Relaxed structures: In3GaAl2N6

The Al and Ga atoms of In3GaAl2N6 were arranged in different patterns on the sites that they share. All patterns used one cell of 24 atoms with 6 of these sites, and the atoms and the lattice relaxed.

In3GaAl2N6 (Pm), Pm order with 50% unlike pairs, relaxed in r2SCAN (VASP):
{"group": "Pm", "cell": {"a": 5.793, "b": 3.309, "c": 8.119, "beta": 90.12}, "sites": [["Al", "1a", 0.5048, 0, 0.0076], ["Al", "1a", 0.8277, 0, 0.6579], ["Ga", "1b", 0.6718, 0.5, 0.3315], ["In", "1a", 0.1723, 0, 0.335], ["In", "1b", 0.3475, 0.5, 0.679], ["In", "1b", 0.9874, 0.5, 0.9871], ["N", "1a", 0.1423, 0, 0.5994], ["N", "1a", 0.5243, 0, 0.2439], ["N", "1a", 0.7912, 0, 0.8907], ["N", "1b", 0.3581, 0.5, 0.9452], ["N", "1b", 0.6921, 0.5, 0.575], ["N", "1b", 0.9805, 0.5, 0.2477]]}

In3GaAl2N6 (Pm), Pm order with 50% unlike pairs, relaxed in PBEsol (VASP):
{"group": "Pm", "cell": {"a": 5.779, "b": 3.308, "c": 8.11, "beta": 90.21}, "sites": [["Al", "1b", 0.5044, 0.5, 0.0078], ["Al", "1b", 0.8278, 0.5, 0.6577], ["Ga", "1a", 0.6713, 0, 0.3318], ["In", "1a", 0.3478, 0, 0.6789], ["In", "1a", 0.9874, 0, 0.9872], ["In", "1b", 0.1722, 0.5, 0.3347], ["N", "1a", 0.3573, 0, 0.9449], ["N", "1a", 0.6918, 0, 0.5746], ["N", "1a", 0.9801, 0, 0.2477], ["N", "1b", 0.1437, 0.5, 0.5988], ["N", "1b", 0.5243, 0.5, 0.2448], ["N", "1b", 0.7919, 0.5, 0.891]]}

In3GaAl2N6 (P1), relaxed in PBEsol (VASP):
24
Lattice="0.0006 -6.6133 0.0006 5.7826 -3.3072 0.0095 0.0127 3.306 8.1083" pbc="T T T"
Al 2.857 -4.963 0.08
Ga 2.86 -1.649 0.084
N 2.735 -4.997 2.009
N 0.123 -3.306 2.003
N 0.159 -0.003 2.027
N 2.74 -1.62 2.059
In 4.792 -4.959 2.717
Ga 1.904 -3.312 2.701
In 4.802 -1.658 2.72
Al 1.901 0.004 2.703
N 1.792 0 4.62
N 1.789 -3.308 4.664
N 4.959 -4.961 4.862
N 4.961 -1.654 4.856
Al 1.004 -4.965 5.318
Al 1.005 -1.649 5.329
In 3.781 -3.304 5.502
In 3.777 -0.004 5.502
N 1.215 -1.653 7.225
N 1.177 1.652 7.206
N 3.745 -3.273 7.651
N 3.745 -0.034 7.66
In 0.09 -3.305 8.013
In 0.084 -0.002 7.999

In3GaAl2N6 (Cm), relaxed in r2SCAN (VASP):
{"group": "Cm", "cell": {"a": 11.591, "b": 6.618, "c": 9.959, "beta": 125.42}, "sites": [["Al", "2a", 0.0018, 0.5, 0.0105], ["Al", "2a", 0.1646, 0, 0.656], ["Al", "4b", 0.0796, 0.25, 0.3313], ["Ga", "2a", 0.0029, 0, 0.0115], ["Ga", "2a", 0.1629, 0.5, 0.6529], ["In", "2a", 0.3308, 0, 0.3332], ["In", "2a", 0.3314, 0.5, 0.3345], ["In", "4b", 0.2506, 0.2487, 0.9885], ["In", "4b", 0.415, 0.2501, 0.6785], ["N", "2a", 0.1087, 0.5, 0.2491], ["N", "2a", 0.1119, 0, 0.2549], ["N", "2a", 0.2967, 0.5, 0.8927], ["N", "2a", 0.2996, 0, 0.8899], ["N", "2a", 0.4729, 0, 0.5958], ["N", "2a", 0.4788, 0.5, 0.5999], ["N", "4b", 0.0448, 0.256, 0.9446], ["N", "4b", 0.1896, 0.2437, 0.5662], ["N", "4b", 0.3889, 0.2501, 0.2503]]}

In3GaAl2N6 (Cm), relaxed in PBEsol (VASP):
{"group": "Cm", "cell": {"a": 11.565, "b": 6.614, "c": 9.944, "beta": 125.37}, "sites": [["Al", "2a", 0.0018, 0.5, 0.0103], ["Al", "2a", 0.1647, 0, 0.6562], ["Al", "4b", 0.0801, 0.2501, 0.3313], ["Ga", "2a", 0.0026, 0, 0.0111], ["Ga", "2a", 0.1634, 0.5, 0.6535], ["In", "2a", 0.3309, 0, 0.3333], ["In", "2a", 0.3314, 0.5, 0.3344], ["In", "4b", 0.2504, 0.2488, 0.9888], ["In", "4b", 0.4151, 0.25, 0.6783], ["N", "2a", 0.1092, 0.5, 0.2492], ["N", "2a", 0.112, 0, 0.2543], ["N", "2a", 0.2966, 0.5, 0.8931], ["N", "2a", 0.2993, 0, 0.8905], ["N", "2a", 0.4731, 0, 0.5958], ["N", "2a", 0.4778, 0.5, 0.5992], ["N", "4b", 0.0445, 0.2551, 0.944], ["N", "4b", 0.19, 0.2444, 0.5669], ["N", "4b", 0.3885, 0.25, 0.2502]]}

In3GaAl2N6 (Pm), Pm order with 38% unlike pairs, relaxed in r2SCAN (VASP):
{"group": "Pm", "cell": {"a": 5.795, "b": 3.308, "c": 8.117, "beta": 90.21}, "sites": [["Al", "1a", 0.6728, 0, 0.3339], ["Al", "1b", 0.8281, 0.5, 0.6545], ["Ga", "1b", 0.5075, 0.5, 0.0115], ["In", "1a", 0.3486, 0, 0.6765], ["In", "1a", 0.9863, 0, 0.9874], ["In", "1b", 0.1698, 0.5, 0.3338], ["N", "1a", 0.3517, 0, 0.942], ["N", "1a", 0.6922, 0, 0.5692], ["N", "1a", 0.9712, 0, 0.2492], ["N", "1b", 0.1426, 0.5, 0.598], ["N", "1b", 0.531, 0.5, 0.2568], ["N", "1b", 0.7982, 0.5, 0.887]]}

In3GaAl2N6 (Pm), Pm order with 38% unlike pairs, relaxed in PBEsol (VASP):
{"group": "Pm", "cell": {"a": 5.783, "b": 3.306, "c": 8.109, "beta": 90.23}, "sites": [["Al", "1a", 0.6717, 0, 0.3336], ["Al", "1b", 0.8278, 0.5, 0.6548], ["Ga", "1b", 0.5072, 0.5, 0.0113], ["In", "1a", 0.3485, 0, 0.6765], ["In", "1a", 0.987, 0, 0.9876], ["In", "1b", 0.1697, 0.5, 0.3339], ["N", "1a", 0.3522, 0, 0.9417], ["N", "1a", 0.6918, 0, 0.5695], ["N", "1a", 0.972, 0, 0.2491], ["N", "1b", 0.1436, 0.5, 0.5978], ["N", "1b", 0.5299, 0.5, 0.2561], ["N", "1b", 0.7985, 0.5, 0.8881]]}
